Computed properties of MgCdHg2S4 (Pm)

MgCdHg2S4 was derived from MgHgS2 (Pmc21) by replacing 50% of the Mg by Cd in an ordered pattern.

Structure relaxed by r2SCAN in our DFT code. Relaxed separately: the hybrid HSE06 (VASP) and PBEsol (our DFT code).

Computing times, on virtual CPUs of a shared AMD EPYC server
Method | k-points | One run
r2SCAN (our DFT code) | 6×3×4 | 78 s on 1 CPU
PBEsol (our DFT code) | 6×3×4 | 38 s on 1 CPU
r2SCAN+D3(BJ)-ATM (our DFT code) | 6×3×4 | 43 s on 1 CPU
HSEsol (VASP) | 4×2×3 | not given
HSE06 (VASP) | 4×2×3 | not given
One run is the wall time to compute the 8-atom cell from scratch, at fixed geometry with those k-points, plus any analysis of its bands, orbitals and charges, which differs between methods. Semilocal runs correct the energies, forces and stresses of HSEsol (VASP) and HSE06 (VASP) for a coarse k-mesh, and a single run's time leaves them out.

Spin-orbit coupling is left out of the properties listed below, though the crystal holds Hg. The formation energy's elemental references include the S8 molecule. The HSE06 k-mesh is coarse, which can put its gap about 0.05 eV off.

The crystal is monoclinic (Pm). Its primitive cell in POSCAR format:
MgCdHg2S4
1.0
4.1505 0 0
0 7.1403 -0.0053
0 -0.005 6.7481
Cd Mg S Hg
1 1 4 2
Direct
0 0.1655 0.0013
0 0.83 0.4999
0 0.1546 0.3783
0 0.8344 0.8637
0.5 0.3334 0.8814
0.5 0.6769 0.3863
0.5 0.333 0.5002
0.5 0.6721 0.0062

At 0 K, r2SCAN finds a vibration that is very soft or unstable, though SOGGA11 in the program VASP finds no imaginary vibration at the zone centre.

Band gap (eV): r2SCAN gives 1.13, HSE06 gives 1.72, PBEsol gives 0.69
Formation energy (eV/atom): r2SCAN gives −0.731, HSE06 gives −0.676, PBEsol gives −0.610
Volume per atom (Å³): r2SCAN gives 25.00, HSE06 gives 25.05, PBEsol gives 24.46
Bulk modulus (GPa): PBEsol gives 59
Harmonic-mean electron mass (m_e): r2SCAN gives 0.140, HSE06 gives 0.158, PBEsol gives 0.098

In r2SCAN the gap is direct; the valence edge is mainly S p; the conduction edge is mainly Hg s and S s. SOGGA11 in the program VASP disagrees on the volume per atom, giving 27.33 Å³.